Relaxed structures: Ge2BiSb3Te8

Sheets with different numbers of (100) layers were taken from layered Ge2BiSb3Te8, stacked as in the bulk. Indices refer to the conventional cell of the ordered crystal (Cm). On the hexagonal axes of the simpler crystal in which Sb and Bi aren't told apart, (100) is of the type {0001}. Each sheet stands free in vacuum, and its atoms and in-plane lattice relaxed.

Ge2BiSb3Te8 (Cm), relaxed in rev-vdW-DF2 (Quantum ESPRESSO):
{"group": "Cm", "cell": {"a": 27.761, "b": 4.292, "c": 7.444, "beta": 95.2}, "sites": [["Bi", "2a", 0.3598, 0, 0.7874], ["Ge", "2a", 0.1444, 0, 0.7144], ["Ge", "2a", 0.1448, 0.5, 0.216], ["Sb", "2a", 0.0028, 0, 0.9995], ["Sb", "2a", 0.007, 0.5, 0.5025], ["Sb", "2a", 0.3567, 0.5, 0.2833], ["Te", "2a", 0.0672, 0.5, 0.8578], ["Te", "2a", 0.0681, 0, 0.3544], ["Te", "2a", 0.1946, 0, 0.065], ["Te", "2a", 0.1957, 0.5, 0.5665], ["Te", "2a", 0.2951, 0.5, 0.937], ["Te", "2a", 0.2955, 0, 0.4262], ["Te", "2a", 0.4336, 0, 0.1483], ["Te", "2a", 0.4348, 0.5, 0.6417]]}

A sheet of Ge2BiSb3Te8 (Cm), 1 layer, relaxed in rev-vdW-DF2 (Quantum ESPRESSO):
14
Lattice="4.2505 0 0 0 7.3645 0 0 0 24.0966" pbc="T T F"
Te 2.125 3.688 6.447
Te 0 7.363 6.444
Ge 2.125 1.232 7.828
Ge 0 4.91 7.849
Te 0 2.437 10.031
Te 2.125 6.155 10.059
Sb 2.125 3.691 11.724
Sb 0 7.362 11.84
Te 2.125 1.252 13.821
Te 0 4.879 13.785
Bi 2.125 6.146 15.844
Sb 0 2.438 15.925
Te 2.125 3.63 17.637
Te 0 0.05 17.652

A sheet of Ge2BiSb3Te8 (Cm), 2 layers, relaxed in rev-vdW-DF2 (Quantum ESPRESSO):
28
Lattice="4.2669 0 0 0 7.3937 0 0 0 37.887" pbc="T T F"
Te 0 0.003 6.347
Te 2.133 3.708 6.352
Ge 2.133 1.239 7.725
Ge 0 4.933 7.746
Te 0 2.451 9.915
Te 2.133 6.182 9.944
Sb 2.133 3.702 11.6
Sb 0 7.39 11.714
Te 2.133 1.267 13.69
Te 0 4.904 13.653
Bi 2.133 6.175 15.7
Sb 0 2.455 15.788
Te 0 0.048 17.515
Te 2.133 3.662 17.502
Te 2.133 1.244 20.396
Te 0 4.949 20.375
Ge 0 2.485 21.785
Ge 2.133 6.173 21.796
Te 0 0.036 23.977
Te 2.133 3.698 23.95
Sb 0 4.957 25.638
Sb 2.133 1.25 25.756
Te 0 2.506 27.711
Te 2.133 6.15 27.675
Bi 0 0.027 29.735
Sb 2.133 3.7 29.816
Te 2.133 1.3 31.528
Te 0 4.894 31.51
